Crystal record: CoMn3O7 (R-3)

The starting structure is that of ZnMn3O7 (R-3), with Zn replaced by Co.

VASP relaxed the atoms and the lattice in PBE+U, with PBE PAW potentials (O, Mn_pv, Co), a 520 eV cutoff, Gaussian smearing of 0.05 eV, U = 3.9 eV on Mn d, U = 3.32 eV on Co d and 4×4×4 k-points along the computed cell's own vectors. r2SCAN was run once at that geometry, with no U, from the same starting spins. The spins are collinear and spin–orbit coupling is left out, so no moment has an orbital part. An atom's moment is the part within a sphere round it, so the atoms' moments needn't add up to the cell's. In a test, such moments on V to Ni lay typically 0.2 to 0.4 μB from measured ordered moments. In a test, a search of spin orders like the one below ended with antiparallel spins for three in four known antiferromagnets, and with parallel ones for seven in eight ferromagnets.

Computing times, on virtual CPUs of a shared server
Method | k-points | Work | Runs | Total CPU time
PBE+U (VASP) | 4×4×4 | 1 cell of 22 atoms, relaxed | 12 | 5.2 h
r2SCAN (VASP) | 4×4×4 | 1 cell of 22 atoms, fixed geometry | 1 | 53 min
A total includes any relaxation, mostly from another method's geometry, and further runs for band edges, spin states, other properties or references, whose cells and meshes can differ.

The PBE+U formation energy is against the pure elements, each relaxed by the same method but with no U on Mn or Co. It includes the fitted corrections of Wang et al. (2021) that the Materials Project uses: −0.687 eV for each O, −1.668 eV for each Mn and −1.638 eV for each Co. In a test on known compounds, such values lay typically 0.05 eV per atom from measured enthalpies, and over 0.18 in one case of ten. It doesn't show whether the crystal is stable against other compounds.

Property | Method and value
Net spin moment of the 22-atom cell | PBE+U gives 12.00 μB, r2SCAN gives 11.99 μB
Formation energy | PBE+U gives −1.748 eV/atom
Volume | PBE+U gives 11.20 Å³ per atom

In PBE+U the state given has antiparallel spins that don't cancel, and a gap at the computed k-points. Its spins started with sizes of 5 μB on Mn and 0.6 μB on Co. The crystal was first relaxed from a start with parallel spins, and two other patterns of signs were then tried at that geometry. The lower lay 21 meV per atom of Co or Mn below the first state, so it was relaxed in its turn and is the one given. The first had parallel spins, with a net moment of 24.00 μB for this cell. An order that wasn't tried may lie lower. The relaxation kept the symmetry of the atoms and their starting spins. Any distortions of under 0.02 Å were then averaged out.

The crystal is trigonal, R-3 (No. 148, hexagonal axes), with a = 7.675 Å, c = 14.494 Å. These and the sites are of the conventional cell, and the computed one has 22 atoms.

Element | Site | Position | Spin moment in PBE+U (μB) | Spin moment in r2SCAN (μB)
O | 18f | 0.0962, 0.6220, 0.0662 | −0.11 | −0.02
O | 18f | 0.2565, 0.0520, 0.0726 | −0.11 | −0.05
O | 6c | 0, 0, 0.2632 | −0.12 | −0.08
Mn | 18f | 0.1387, 0.4218, 0.0006 | 3.16 | 2.94
Co | 6c | 0, 0, 0.1251 | −2.69 | −2.62